Relaxed structures: Mn

Hydrostatic pressure was applied to Mn. The atoms and the lattice relaxed at each pressure.

Mn (Fmmm), spin-polarized, unstable to distortion according to a learned potential, relaxed in PBE (Quantum ESPRESSO):
{"group": "Fmmm", "cell": {"a": 2.764, "b": 3.996, "c": 4.071}, "sites": [["Mn", "4a", 0, 0, 0]]}

Mn (Fmmm), at 5 GPa, spin-polarized, relaxed in PBE (Quantum ESPRESSO):
{"group": "Fmmm", "cell": {"a": 2.744, "b": 3.959, "c": 4.035}, "sites": [["Mn", "4a", 0, 0, 0]]}

Mn (Fmmm), at 10 GPa, spin-polarized, relaxed in PBE (Quantum ESPRESSO):
{"group": "Fmmm", "cell": {"a": 2.731, "b": 3.922, "c": 4.0}, "sites": [["Mn", "4a", 0, 0, 0]]}

Mn (Fmmm), at 15 GPa, spin-polarized, relaxed in PBE (Quantum ESPRESSO):
{"group": "Fmmm", "cell": {"a": 2.72, "b": 3.889, "c": 3.966}, "sites": [["Mn", "4a", 0, 0, 0]]}

Mn (Fmmm), at 20 GPa, spin-polarized, relaxed in PBE (Quantum ESPRESSO):
{"group": "Fmmm", "cell": {"a": 2.709, "b": 3.862, "c": 3.933}, "sites": [["Mn", "4a", 0, 0, 0]]}
